Relaxed structures: WHfSe2Te2

A uniaxial stress strained WHfSe2Te2 along [11-20]. Positive strain is tensile. Indices refer to the conventional cell of the ordered crystal (P-6m2). The atoms and the rest of the lattice relaxed, so that the only stress is the imposed one.

WHfSe2Te2 (P-6m2), -2% uniaxial strain along [11-20], relaxed in r2SCAN+D3(BJ) (VASP):
{"group": "Amm2", "cell": {"a": 13.733, "b": 3.47, "c": 6.218}, "sites": [["Hf", "2b", 0.5, 0, 0.3385], ["Se", "4c", 0.1158, 0, 0.3359], ["Te", "4c", 0.3572, 0, 0.661], ["W", "2a", 0, 0, 0.6677]]}

WHfSe2Te2 (P-6m2), -2% uniaxial strain along [11-20], relaxed in PBE+D3(BJ) (GPAW):
{"group": "Amm2", "cell": {"a": 13.975, "b": 3.293, "c": 5.939}, "sites": [["Hf", "2b", 0.5, 0, 0.3345], ["Se", "4c", 0.1185, 0, 0.3372], ["Te", "4c", 0.3455, 0, 0.6615], ["W", "2a", 0, 0, 0.6679]]}

WHfSe2Te2 (P-6m2), -1% uniaxial strain along [11-20], relaxed in r2SCAN+D3(BJ) (VASP):
{"group": "Amm2", "cell": {"a": 13.73, "b": 3.505, "c": 6.158}, "sites": [["Hf", "2b", 0.5, 0, 0.335], ["Se", "4c", 0.1159, 0, 0.3347], ["Te", "4c", 0.3572, 0, 0.6642], ["W", "2a", 0, 0, 0.6673]]}

WHfSe2Te2 (P-6m2), -1% uniaxial strain along [11-20], relaxed in PBE+D3(BJ) (GPAW):
{"group": "Amm2", "cell": {"a": 14.007, "b": 3.326, "c": 5.869}, "sites": [["Hf", "2b", 0.5, 0, 0.3336], ["Se", "4c", 0.1183, 0, 0.3352], ["Te", "4c", 0.345, 0, 0.6643], ["W", "2a", 0, 0, 0.6673]]}

WHfSe2Te2 (P-6m2), +1% uniaxial strain along [11-20], relaxed in r2SCAN+D3(BJ) (VASP):
{"group": "Amm2", "cell": {"a": 13.693, "b": 3.576, "c": 6.106}, "sites": [["Hf", "2b", 0.5, 0, 0.669], ["Se", "4c", 0.1158, 0, 0.6674], ["Te", "4c", 0.3576, 0, 0.3315], ["W", "2a", 0, 0, 0.3333]]}

WHfSe2Te2 (P-6m2), +1% uniaxial strain along [11-20], relaxed in PBE+D3(BJ) (GPAW):
{"group": "Amm2", "cell": {"a": 13.987, "b": 3.393, "c": 5.78}, "sites": [["Hf", "2b", 0.5, 0, 0.668], ["Se", "4c", 0.1183, 0, 0.6683], ["Te", "4c", 0.3451, 0, 0.3308], ["W", "2a", 0, 0, 0.3338]]}

WHfSe2Te2 (P-6m2), +2% uniaxial strain along [11-20], relaxed in r2SCAN+D3(BJ) (VASP):
{"group": "Amm2", "cell": {"a": 13.701, "b": 3.611, "c": 6.049}, "sites": [["Hf", "2b", 0.5, 0, 0.6754], ["Se", "4c", 0.1156, 0, 0.6693], ["Te", "4c", 0.3576, 0, 0.3259], ["W", "2a", 0, 0, 0.3343]]}

WHfSe2Te2 (P-6m2), +2% uniaxial strain along [11-20], relaxed in PBE+D3(BJ) (GPAW):
{"group": "Amm2", "cell": {"a": 13.952, "b": 3.427, "c": 5.754}, "sites": [["Hf", "2b", 0.5, 0, 0.6685], ["Se", "4c", 0.1183, 0, 0.6697], ["Te", "4c", 0.3456, 0, 0.3289], ["W", "2a", 0, 0, 0.3342]]}

WHfSe2Te2 (P-6m2), +2% uniaxial strain along [11-20], other dimensions held, relaxed in r2SCAN+D3(BJ) (VASP):
{"group": "Amm2", "cell": {"a": 13.712, "b": 3.611, "c": 6.133}, "sites": [["Hf", "2b", 0.5, 0, 0.6701], ["Se", "4c", 0.1151, 0, 0.6693], ["Te", "4c", 0.3586, 0, 0.3281], ["W", "2a", 0, 0, 0.3351]]}

WHfSe2Te2 (P-6m2), +2% uniaxial strain along [11-20], other dimensions held, relaxed in PBE+D3(BJ) (GPAW):
{"group": "Amm2", "cell": {"a": 14.009, "b": 3.427, "c": 5.819}, "sites": [["Hf", "2b", 0.5, 0, 0.6682], ["Se", "4c", 0.1175, 0, 0.6686], ["Te", "4c", 0.3469, 0, 0.3303], ["W", "2a", 0, 0, 0.3339]]}
